Relaxed structures: GeF2

In GeF2, every Ge atom was replaced by Sn or Pb. Each began in the structure of GeF2, and the atoms and the lattice relaxed within its symmetry.

PbF2 (Pnma), relaxed in rev-vdW-DF2 (VASP):
{"group": "Pnma", "cell": {"a": 6.441, "b": 3.888, "c": 7.673}, "sites": [["F", "4c", 0.0266, 0.25, 0.3431], ["F", "4c", 0.1407, 0.25, 0.9332], ["Pb", "4c", 0.2451, 0.25, 0.6066]]}
